Relaxed structures: In2PAs

The amount of Ge in In2PAs was varied, by putting it in place of one P atom in cells of 36 and 16 atoms. In each cell the atoms and the lattice relaxed.

Ge substituting for P in In2PAs (P3m1), 11.1% Ge, relaxed in PBE (VASP):
{"group": "R3m", "cell": {"a": 12.875, "c": 21.17}, "sites": [["As", "9b", 0.1091, 0.5545, 0.1523], ["As", "9b", 0.1108, 0.5554, 0.8201], ["As", "9b", 0.1109, 0.5555, 0.4881], ["Ge", "3a", 0, 0, 0.6521], ["In", "3a", 0, 0, 0.1087], ["In", "3a", 0, 0, 0.4423], ["In", "3a", 0, 0, 0.7757], ["In", "9b", 0.1096, 0.5548, 0.2794], ["In", "9b", 0.1102, 0.5551, 0.6145], ["In", "9b", 0.1109, 0.5554, 0.9473], ["In", "18c", 0.0003, 0.3344, 0.4412], ["P", "3a", 0, 0, 0.3194], ["P", "3a", 0, 0, 0.986], ["P", "18c", 0.0005, 0.3327, 0.9856]]}

Ge substituting for P in In2PAs (P3m1), 25% Ge, relaxed in PBE (VASP):
16
Lattice="-4.2932 -0.0049 -7.0917 4.2932 -0.0049 -7.0917 4.2932 -7.4699 -0.0052" pbc="T T T"
In 4.293 -5.001 -10.64
In 2.139 -1.232 -10.582
P 2.167 -6.232 -9.77
P 0 -2.489 -9.754
In 2.168 -6.233 -7.175
In 6.419 -6.233 -7.175
In 0 -2.488 -7.148
In 4.293 -2.509 -7.128
As 0 -5.004 -6.242
As 4.293 -4.989 -6.156
As -2.155 -1.234 -6.179
As 2.155 -1.234 -6.179
In 4.293 -4.989 -3.459
In 2.154 -1.227 -3.491
P 2.126 -6.227 -2.678
Ge 0 -2.512 -2.663
